Computed properties of Fe2Ni3 (C2/m)

The starting structure is that of Ni (Fm-3m), with 2/5 of the Ni replaced by Fe in one ordered arrangement.

Method
We optimised the atoms and lattice with plane-wave PBEsol in VASP, keeping the symmetry. For comparison we relaxed it with the machine-learned potential MACE-MPA-0.

Computing times, on virtual CPUs of a shared server
Method | k-points | One run
PBEsol (VASP) | 15×15×15 | 3.4 min on 16 CPUs
MACE-MPA-0 | n/a | under 1 s on 1 CPU
One run is the wall time to compute the 5-atom cell from scratch, at fixed geometry with those k-points, plus any analysis of its bands, orbitals and charges, which differs between methods.

The density of states is a broadened average over interpolated bands, and can be 20% or more from the value at the Fermi level itself. Bulk Fe2Ni3 was computed with parallel spins. At its relaxed geometry under PBEsol, one antiparallel start ends about 80 meV per magnetic atom higher, and no other order was tried.

Properties
Property | Method and value
Formation energy (eV/atom) | PBEsol gives −0.028, MACE-MPA-0 gives −0.033
Spin moment per atom (μB) | PBEsol gives 1.40
Volume per atom (Å³) | PBEsol gives 10.72, MACE-MPA-0 gives 11.34
Bulk modulus (GPa) | MACE-MPA-0 gives 183
Density of states at E_F (states/eV per atom) | PBEsol gives 0.93

It has no band gap in PBEsol, and the states at the Fermi level are mainly Ni d and Fe d.

Experiment
The measured saturation moment per atom is 1.5 μB (quoted by Paradezhenko et al., 2021; on samples of about this composition whose sites are disordered; it includes the orbital moment), while PBEsol gives 1.40 μB.

Stability
At 0 K, MACE-MPA-0 finds no imaginary vibration in a supercell of 80 atoms.

Structure
The crystal is monoclinic, C2/m (No. 12), with a = 8.198 Å, b = 2.472 Å, c = 6.069 Å, β = 119.4°. Its sites are Fe 4i (0.196, 0, 0.292); Ni 4i (0.401, 0, 0.104), 2c (0, 0, 1/2).